Relaxed structures: CoCuO4

Films of CoCuO4 with (100) faces were cut to different thicknesses. Each has the bulk's composition, and bare surfaces. Indices refer to the conventional cell of the ordered crystal (Cmmm). On the tetragonal axes of the simpler crystal in which Co and Cu aren't told apart, (100) is of the type {110}. The in-plane lattice was held at the bulk's, and all atoms relaxed.

The (100) surface of CoCuO4 (Cmmm), 6.0 Å film, spin-polarized, relaxed in PBEsol (VASP):
12
Lattice="2.9039 0 0 0 6.1943 0 0 0 18.4788" pbc="T T F"
O 1.452 3.097 6.499
O 0 1.099 7.541
O 0 5.095 7.541
Cu 0 3.097 7.627
Co 1.452 0 7.867
O 1.452 3.097 8.888
O 1.452 0 9.591
Co 1.452 3.097 10.612
Cu 0 0 10.852
O 0 1.998 10.938
O 0 4.196 10.938
O 1.452 0 11.98

The (100) surface of CoCuO4 (Cmmm), 9.1 Å film, spin-polarized, relaxed in PBEsol (VASP):
18
Lattice="2.9039 0 0 0 6.1943 0 0 0 21.5001" pbc="T T F"
O 1.452 3.097 6.543
O 0 1.104 7.485
O 0 5.09 7.485
Cu 0 3.097 7.697
Co 1.452 0 7.792
O 1.452 3.097 8.915
O 1.452 0 9.494
Cu 0 0 10.75
O 0 1.948 10.75
Co 1.452 3.097 10.75
O 0 4.246 10.75
O 1.452 0 12.006
O 1.452 3.097 12.586
Co 1.452 0 13.708
Cu 0 3.097 13.803
O 0 1.104 14.015
O 0 5.09 14.015
O 1.452 3.097 14.957

The (100) surface of CoCuO4 (Cmmm), 12.1 Å film, spin-polarized, relaxed in PBEsol (VASP):
24
Lattice="2.9039 0 0 0 6.1943 0 0 0 24.5214" pbc="T T F"
O 1.452 3.097 6.535
O 0 1.1 7.515
O 0 5.095 7.515
Cu 0 3.097 7.699
Co 1.452 0 7.829
O 1.452 3.097 8.89
O 1.452 0 9.521
O 0 1.943 10.663
Co 1.452 3.097 10.736
O 0 4.251 10.663
Cu 0 0 10.802
O 1.452 0 12.02
O 1.452 3.097 12.502
Cu 0 3.097 13.72
Co 1.452 0 13.785
O 0 1.154 13.858
O 0 5.041 13.858
O 1.452 3.097 15.001
O 1.452 0 15.632
Co 1.452 3.097 16.693
Cu 0 0 16.822
O 0 1.997 17.006
O 0 4.197 17.006
O 1.452 0 17.987
